Relaxed structures: PbHfO3

In PbHfO3, every Pb atom was replaced by Zn, Ge or Sn. Each began in the structure of PbHfO3, and the atoms and the lattice relaxed within its symmetry.

PbHfO3 (R3c), relaxed in r2SCAN (our DFT code):
{"group": "R3c", "cell": {"a": 5.842, "c": 14.464}, "sites": [["Hf", "6a", 0, 0, 0.2307], ["O", "18b", 0.1394, 0.348, 0.2998], ["Pb", "6a", 0, 0, 0.0033]]}

PbHfO3 (R3c), relaxed in SG4 (VASP):
{"group": "R3c", "cell": {"a": 5.797, "c": 14.279}, "sites": [["Hf", "6a", 0, 0, 0.2702], ["O", "18b", 0.0125, 0.46, 0.0314], ["Pb", "6a", 0, 0, 0.0022]]}

PbHfO3 (R3c), relaxed in r2SCAN+rVV10 (our DFT code):
{"group": "R3c", "cell": {"a": 5.819, "c": 14.339}, "sites": [["Hf", "6a", 0, 0, 0.2693], ["O", "18b", 0.014, 0.463, 0.0324], ["Pb", "6a", 0, 0, 0.0001]]}

ZnHfO3 (R3c), relaxed in SG4 (VASP):
{"group": "R3c", "cell": {"a": 5.267, "c": 14.261}, "sites": [["Hf", "6a", 0, 0, 0.2722], ["O", "18b", 0.0152, 0.3133, 0.3684], ["Zn", "6a", 0, 0, 0.4892]]}

GeHfO3 (R3m), relaxed in r2SCAN (our DFT code):
{"group": "R3m", "cell": {"a": 5.78, "c": 7.294}, "sites": [["Ge", "3a", 0, 0, 0.9302], ["Hf", "3a", 0, 0, 0.5356], ["O", "9b", 0.1832, 0.3665, 0.4225]]}

GeHfO3 (R3m), relaxed in SG4 (VASP):
{"group": "R3m", "cell": {"a": 5.75, "c": 7.23}, "sites": [["Ge", "3a", 0, 0, 0.9347], ["Hf", "3a", 0, 0, 0.537], ["O", "9b", 0.1827, 0.3654, 0.4205]]}

SnHfO3 (R3m), relaxed in r2SCAN (our DFT code):
{"group": "R3m", "cell": {"a": 5.868, "c": 7.231}, "sites": [["Hf", "3a", 0, 0, 0.533], ["O", "9b", 0.1794, 0.3587, 0.4127], ["Sn", "3a", 0, 0, 0.9622]]}

SnHfO3 (R3m), relaxed in PBEsol (our DFT code):
{"group": "R3m", "cell": {"a": 5.841, "c": 7.211}, "sites": [["Hf", "3a", 0, 0, 0.5338], ["O", "9b", 0.179, 0.3579, 0.411], ["Sn", "3a", 0, 0, 0.9663]]}

SnHfO3 (R3m), relaxed in SG4 (VASP):
{"group": "R3m", "cell": {"a": 5.824, "c": 7.172}, "sites": [["Hf", "3a", 0, 0, 0.5346], ["O", "9b", 0.1788, 0.3576, 0.4098], ["Sn", "3a", 0, 0, 0.9691]]}

SnHfO3 (R3m), relaxed in r2SCAN+rVV10 (our DFT code):
{"group": "R3m", "cell": {"a": 5.856, "c": 7.176}, "sites": [["Hf", "3a", 0, 0, 0.532], ["O", "9b", 0.1798, 0.3596, 0.4122], ["Sn", "3a", 0, 0, 0.9645]]}
